Relaxed structures: BaTiO3

The amount of V in BaTiO3 was varied, by putting it in place of one Ti atom in cells of 35 and 20 atoms. In each cell the atoms and the lattice relaxed.

V substituting for Ti in BaTiO3 (Pm-3m), 14.3% V, spin-polarized, relaxed in LDA (VASP):
{"group": "R-3", "cell": {"a": 14.701, "c": 6.806}, "sites": [["Ba", "3b", 0, 0, 0.5], ["Ba", "18f", 0.0475, 0.2374, 0.1662], ["O", "9d", 0, 0.5, 0.5], ["O", "18f", 0.0232, 0.1164, 0.8372], ["O", "18f", 0.0235, 0.6186, 0.8321], ["O", "18f", 0.0715, 0.8577, 0.5002], ["Ti", "18f", 0.0481, 0.2386, 0.6656], ["V", "3a", 0, 0, 0]]}

V substituting for Ti in BaTiO3 (Pm-3m), 25% V, spin-polarized, relaxed in LDA (VASP):
{"group": "Im-3m", "cell": {"a": 7.844}, "sites": [["Ba", "8c", 0.25, 0.25, 0.25], ["O", "12d", 0, 0.25, 0.5], ["O", "12e", 0, 0, 0.2451], ["Ti", "6b", 0, 0, 0.5], ["V", "2a", 0, 0, 0]]}
